Relaxed structures: CdHgTe2

In CdHgTe2, every Cd atom was replaced by Mg or Zn. Each began in the structure of CdHgTe2, and the atoms and the lattice relaxed within its symmetry.

CdHgTe2 (P-4m2), relaxed in r2SCAN (our DFT code):
{"group": "P-4m2", "cell": {"a": 4.648, "c": 6.548}, "sites": [["Cd", "1c", 0.5, 0.5, 0.5], ["Hg", "1a", 0, 0, 0], ["Te", "2g", 0, 0.5, 0.2512]]}

CdHgTe2 (P-4m2), relaxed in LDA (Quantum ESPRESSO):
{"group": "P-4m2", "cell": {"a": 4.56, "c": 6.425}, "sites": [["Cd", "1c", 0.5, 0.5, 0.5], ["Hg", "1a", 0, 0, 0], ["Te", "2g", 0, 0.5, 0.2518]]}

MgHgTe2 (P-4m2), relaxed in r2SCAN (our DFT code):
{"group": "P-4m2", "cell": {"a": 4.632, "c": 6.454}, "sites": [["Hg", "1a", 0, 0, 0], ["Mg", "1c", 0.5, 0.5, 0.5], ["Te", "2g", 0, 0.5, 0.2571]]}

MgHgTe2 (P-4m2), relaxed in LDA (Quantum ESPRESSO):
{"group": "P-4m2", "cell": {"a": 4.559, "c": 6.334}, "sites": [["Hg", "1a", 0, 0, 0], ["Mg", "1c", 0.5, 0.5, 0.5], ["Te", "2g", 0, 0.5, 0.2559]]}

ZnHgTe2 (P-4m2), relaxed in LDA (Quantum ESPRESSO):
{"group": "P-4m2", "cell": {"a": 4.394, "c": 6.246}, "sites": [["Hg", "1a", 0, 0, 0], ["Te", "2g", 0, 0.5, 0.2721], ["Zn", "1c", 0.5, 0.5, 0.5]]}

MgHgTe2 (P-4m2), held on the lattice of CdHgTe2, relaxed in r2SCAN (our DFT code):
{"group": "P-4m2", "cell": {"a": 4.648, "c": 6.548}, "sites": [["Hg", "1a", 0, 0, 0], ["Mg", "1c", 0.5, 0.5, 0.5], ["Te", "2g", 0, 0.5, 0.2565]]}

MgHgTe2 (P-4m2), held on the lattice of CdHgTe2, relaxed in PBEsol (our DFT code):
{"group": "P-4m2", "cell": {"a": 4.604, "c": 6.483}, "sites": [["Hg", "1a", 0, 0, 0], ["Mg", "1c", 0.5, 0.5, 0.5], ["Te", "2g", 0, 0.5, 0.2543]]}

MgHgTe2 (P-4m2), held on the lattice of CdHgTe2, relaxed in LDA (Quantum ESPRESSO):
{"group": "P-4m2", "cell": {"a": 4.56, "c": 6.424}, "sites": [["Hg", "1a", 0, 0, 0], ["Mg", "1c", 0.5, 0.5, 0.5], ["Te", "2g", 0, 0.5, 0.2552]]}
